Ba3Ag4In2 (C2/m)

This crystal was built from Ba3Au4In2 (C2/m) by replacing Au by Ag.

How was it computed?
r2SCAN: meta-GGA DFT (VASP), gave the structure
PBEsol: plane-wave DFT (VASP), relaxed for itself
PET-MAD-S 1.6: machine-learned potential, relaxed for itself
TM: meta-GGA DFT (VASP), at the r2SCAN geometry

Computing times, on virtual CPUs of a shared Intel Xeon server
Method | k-points | One run
r2SCAN (VASP) | 7×7×4 | not given
r2SCAN (GPAW) | 7×7×4 | 9.2 min on 8 CPUs
PBEsol (VASP) | 7×7×4 | not given
TM (VASP) | 7×7×4 | not given
PET-MAD-S 1.6 | n/a | under 1 s on 1 CPU
One run is the wall time to compute the 9-atom cell from scratch, at fixed geometry with those k-points, plus any analysis of its bands, orbitals and charges, which differs between methods.

TM is Tao and Mo's meta-GGA, which comes from an expansion of the density matrix. The density of states is a broadened average over interpolated bands, and can be 20% or more from the value at the Fermi level itself.

Where are the atoms?
data_Ba3Ag4In2
_symmetry_space_group_name_H-M 'C2/m'
_symmetry_Int_Tables_number 12
_cell_length_a 12.331
_cell_length_b 4.986
_cell_length_c 9.649
_cell_angle_alpha 90
_cell_angle_beta 111.36
_cell_angle_gamma 90
loop_
_atom_site_label
_atom_site_fract_x
_atom_site_fract_y
_atom_site_fract_z
In1 0.6614 0 0.3265
Ba1 0 0 0
Ba2 0.3657 0 0.3115
Ag1 0.1073 0 0.421
Ag2 0.727 0 0.065

What does the calculation predict?
Formation energy (eV/atom): r2SCAN gives −0.346, PBEsol gives −0.297, PET-MAD-S 1.6 gives −0.380
Volume per atom (Å³): r2SCAN gives 30.69, PBEsol gives 28.94, PET-MAD-S 1.6 gives 30.39
Bulk modulus (GPa): PET-MAD-S 1.6 gives 35
Density of states within 0.4 eV of E_F (states/eV per atom): r2SCAN gives 0.64, PBEsol gives 0.67, TM gives 0.70

It has no band gap in r2SCAN.

What is known of its stability?
At 0 K, PET-MAD-S 1.6 finds no imaginary vibration in a supercell of 36 atoms.